Triclinic SnSi2S2O4 from first principles

SnSi2S2O4 was derived from SnSi2O6 (C2; itself made from SiO2 by substitution) by replacing 33.3% of the O by S in an ordered pattern.

How was it computed?
We optimised the atoms and lattice with plane-wave PBEsol in VASP. We then ran the hybrid HSE06@PBE (GPAW) on the result.

Computing times, on virtual CPUs of a shared server
Method | k-points | One run
PBEsol (VASP) | 6×6×4 | not given
HSE06@PBE (GPAW) | 3×3×2 | 4.7 min on 2 CPUs
One run is the wall time to compute the 9-atom cell from scratch, at fixed geometry with those k-points, plus any analysis of its bands, orbitals and charges, which differs between methods.

An atom moved by 1.2 Å as the cell relaxed, so its bonds may not be those that it was built with. The HSE06@PBE k-mesh misses a band edge, which was reached by a step of 0.10 eV along the PBEsol bands. The formation energy's elemental references include the S8 molecule.

Where are the atoms?
data_SnSi2S2O4
_symmetry_space_group_name_H-M 'P1'
_symmetry_Int_Tables_number 1
_cell_length_a 5.147
_cell_length_b 5.812
_cell_length_c 5.973
_cell_angle_alpha 89.94
_cell_angle_beta 89.05
_cell_angle_gamma 64.29
loop_
_atom_site_label
_atom_site_fract_x
_atom_site_fract_y
_atom_site_fract_z
O1 0.156 0.2696 0.6375
O2 0.2389 0.4195 0.0472
O3 0.6388 0.2656 0.3574
O4 0.7462 0.4088 0.9508
S1 0.2971 0.8553 0.2355
S2 0.8814 0.8516 0.7744
Si1 0.5092 0.4573 0.1509
Si2 0.0129 0.456 0.8469
Sn1 0.5196 0.0163 0.4994

What does the calculation predict?
Method | Band gap (eV) | Formation energy (eV/atom) | Volume per atom (Å³) | Harmonic-mean electron mass (m_e)
PBEsol | 2.03 | −1.783 | 17.88 | 0.513
HSE06@PBE | 3.23 | n/a | n/a | n/a

In PBEsol the gap is indirect; the valence edge is mainly S p; the conduction edge is mainly S p and Sn s. The machine-learned potential MACE-MPA-0 has no result, as it relaxes the crystal to another structure.